Relaxed structures: TiMo4S8Se2

One point defect at a time was put into a sheet of TiMo4S8Se2: S vacancy (site 2 of 8); Ti-on-Mo antisite (site 2 of 4); Se-on-Mo antisite (site 3 of 4). The perfect cell has 30 atoms. Its lattice was held, and the atoms relaxed.

A sheet of TiMo4S8Se2, relaxed in r2SCAN:
30
Lattice="1.6165 14.0972 0 -6.4661 0 0 0 0 16.312" pbc="T T F"
S -4.85 4.643 6.502
S -1.617 4.643 6.502
S -3.233 7.448 6.505
S 0 7.448 6.505
S -3.233 1.883 6.587
S 0 1.883 6.587
S -4.849 10.391 6.605
S -1.616 10.391 6.605
S -3.233 13.225 6.56
S 0 13.225 6.56
Mo -3.233 5.555 8.04
Mo 0 5.555 8.04
Ti -4.85 8.368 8.018
Ti -1.617 8.368 8.018
Mo -3.233 0.023 8.113
Mo 0 0.023 8.113
Mo -4.85 2.837 8.097
Mo -1.616 2.837 8.097
Mo -3.233 11.382 8.099
Mo 0 11.382 8.099
S -3.233 7.454 9.548
S 0 7.454 9.548
S -4.85 4.705 9.605
S -1.617 4.705 9.605
S -3.233 13.209 9.646
S 0 13.209 9.646
Se -4.85 10.349 9.748
Se -1.617 10.349 9.748
Se -3.233 1.906 9.806
Se 0 1.906 9.806

A neutral S vacancy (site 2 of 8) in a sheet of TiMo4S8Se2, 30-atom cell, relaxed in r2SCAN:
29
Lattice="1.6165 14.0972 0 -6.4661 0 0 0 0 16.312" pbc="T T F"
S -3.261 7.348 6.485
S 0.028 7.348 6.485
S -3.233 13.251 6.548
S 0 13.264 6.548
S -3.261 1.992 6.647
S 0.028 1.991 6.647
S -1.616 4.647 6.553
S -4.85 10.356 6.579
S -1.616 10.367 6.557
Mo -3.3 5.522 8.047
Mo 0.067 5.523 8.048
Ti -4.85 8.328 8.015
Ti -1.617 8.352 7.96
Mo -3.238 0.049 8.106
Mo 0.005 0.047 8.106
Mo -3.231 11.366 8.052
Mo -0.001 11.369 8.05
Mo -4.849 2.897 8.202
Mo -1.616 2.877 8.163
S -3.22 7.431 9.525
S -0.013 7.43 9.526
S -1.617 4.768 9.618
S -3.232 13.193 9.614
S -0.001 13.196 9.612
S -4.85 4.741 9.675
Se -4.851 10.338 9.7
Se -1.615 10.324 9.693
Se -3.243 1.901 9.859
Se 0.01 1.9 9.859

A neutral S vacancy (site 2 of 8) in a sheet of TiMo4S8Se2, 30-atom cell, relaxed in PBEsol:
29
Lattice="1.5928 13.8742 0 -6.371 0 0 0 0 16.312" pbc="T T F"
S -3.214 7.233 6.483
S 0.029 7.233 6.482
S -1.592 10.203 6.536
S -3.185 13.04 6.542
S -0.001 13.053 6.541
S -3.214 1.963 6.64
S 0.028 1.961 6.641
S -1.593 4.576 6.551
S -4.778 10.19 6.564
Ti -4.779 8.21 8.011
Ti -1.593 8.233 7.951
Mo -3.183 11.174 8.046
Mo -0.002 11.178 8.044
Mo -3.189 0.047 8.106
Mo 0.003 0.045 8.107
Mo -3.251 5.443 8.055
Mo 0.066 5.443 8.055
Mo -4.779 2.849 8.207
Mo -1.593 2.829 8.165
S -3.171 7.322 9.529
S -0.015 7.322 9.53
S -1.593 4.701 9.627
S -3.184 12.977 9.619
S -0.002 12.978 9.617
S -4.778 4.672 9.693
Se -1.591 10.146 9.698
Se -4.779 10.168 9.704
Se -3.194 1.864 9.869
Se 0.008 1.863 9.869

A neutral Ti-on-Mo antisite (site 2 of 4) in a sheet of TiMo4S8Se2, 30-atom cell, relaxed in r2SCAN:
30
Lattice="1.6165 14.0972 0 -6.4661 0 0 0 0 16.312" pbc="T T F"
S -4.84 4.621 6.523
S -1.627 4.621 6.523
S -3.232 7.415 6.512
S 0 7.509 6.504
S -3.233 1.848 6.597
S 0 1.868 6.583
S -4.844 10.417 6.591
S -1.621 10.419 6.592
S -3.236 13.22 6.576
S 0.003 13.218 6.574
Mo -3.233 5.523 8.037
Ti 0 5.582 8.023
Ti -4.849 8.457 8.001
Ti -1.62 8.461 8.001
Mo -3.232 0.004 8.124
Mo -0.001 0.027 8.123
Mo -4.851 2.804 8.1
Mo -1.615 2.805 8.1
Mo -3.236 11.372 8.106
Mo 0.004 11.369 8.105
S -3.233 7.434 9.519
S 0 7.503 9.519
S -4.844 4.693 9.579
S -1.624 4.694 9.579
S -3.236 13.199 9.654
S 0.004 13.195 9.653
Se -3.233 1.879 9.812
Se 0 1.902 9.822
Se -4.846 10.349 9.762
Se -1.619 10.351 9.761

A neutral Ti-on-Mo antisite (site 2 of 4) in a sheet of TiMo4S8Se2, 30-atom cell, relaxed in PBEsol:
30
Lattice="1.5928 13.8742 0 -6.371 0 0 0 0 16.312" pbc="T T F"
S -4.773 4.552 6.522
S -1.598 4.552 6.523
S -3.184 7.303 6.505
S 0 7.384 6.498
S -3.185 1.821 6.591
S 0 1.838 6.573
S -4.774 10.253 6.571
S -1.597 10.255 6.571
S -3.189 13.012 6.569
S 0.003 13.009 6.568
Mo -3.186 5.441 8.045
Ti 0.001 5.507 8.03
Ti -4.775 8.328 7.993
Ti -1.596 8.332 7.993
Mo -3.185 0.003 8.126
Mo -0.001 0.025 8.125
Mo -4.784 2.76 8.103
Mo -1.587 2.76 8.103
Mo -3.188 11.18 8.099
Mo 0.003 11.177 8.098
S -3.185 7.333 9.524
S 0 7.389 9.527
S -4.778 4.623 9.594
S -1.594 4.624 9.594
S -3.189 12.982 9.66
S 0.003 12.978 9.66
Se -3.185 1.85 9.824
Se 0 1.869 9.837
Se -4.776 10.173 9.766
Se -1.595 10.175 9.766

A neutral Se-on-Mo antisite (site 3 of 4) in a sheet of TiMo4S8Se2, 30-atom cell, relaxed in r2SCAN:
30
Lattice="1.6165 14.0972 0 -6.4661 0 0 0 0 16.312" pbc="T T F"
S -3.101 13.152 6.439
S -0.132 13.153 6.44
S -4.846 4.732 6.503
S -1.618 4.741 6.519
S -3.232 7.466 6.519
S 0 7.458 6.521
S -3.236 1.931 6.637
S -4.85 10.33 6.578
S -1.616 10.308 6.571
S -0.004 2.043 6.693
Ti -1.614 8.347 8.041
Ti -4.85 8.356 8.039
Se -4.849 13.462 7.982
Mo -3.234 0.014 8.063
Mo -4.859 2.993 8.143
Mo -1.61 2.989 8.138
Mo -3.247 5.598 8.073
Mo 0.015 5.596 8.08
Mo -3.197 11.309 8.056
Mo -0.037 11.31 8.057
S -3.234 7.487 9.584
S 0.002 7.484 9.588
S -3.128 13.163 9.621
S -0.104 13.166 9.62
S -4.835 4.802 9.68
S -1.626 4.806 9.663
Se -4.85 10.342 9.728
Se -1.616 10.319 9.742
Se -3.234 1.9 9.783
Se 0 2.1 9.854

A neutral Se-on-Mo antisite (site 3 of 4) in a sheet of TiMo4S8Se2, 30-atom cell, relaxed in PBEsol:
30
Lattice="1.5928 13.8742 0 -6.371 0 0 0 0 16.312" pbc="T T F"
S -3.044 12.945 6.424
S -0.143 12.946 6.425
S -4.778 4.653 6.508
S -1.59 4.662 6.525
S -3.184 7.347 6.518
S 0 7.338 6.52
S -1.593 10.138 6.544
S -3.188 1.92 6.624
S -4.78 10.171 6.56
S -0.002 1.97 6.714
Ti -4.778 8.241 8.037
Ti -1.59 8.233 8.037
Mo -3.147 11.125 8.042
Mo -0.04 11.125 8.043
Se -4.778 13.281 7.962
Mo -3.187 0.042 8.062
Mo -1.594 2.922 8.15
Mo -3.2 5.514 8.084
Mo 0.016 5.511 8.092
Mo -4.778 2.926 8.152
S -3.187 7.38 9.592
S 0.003 7.379 9.596
S -3.088 12.952 9.618
S -0.099 12.955 9.617
S -4.766 4.723 9.698
S -1.601 4.728 9.681
Se -4.779 10.186 9.725
Se -1.593 10.157 9.748
Se -3.186 1.871 9.809
Se 0 2.02 9.849
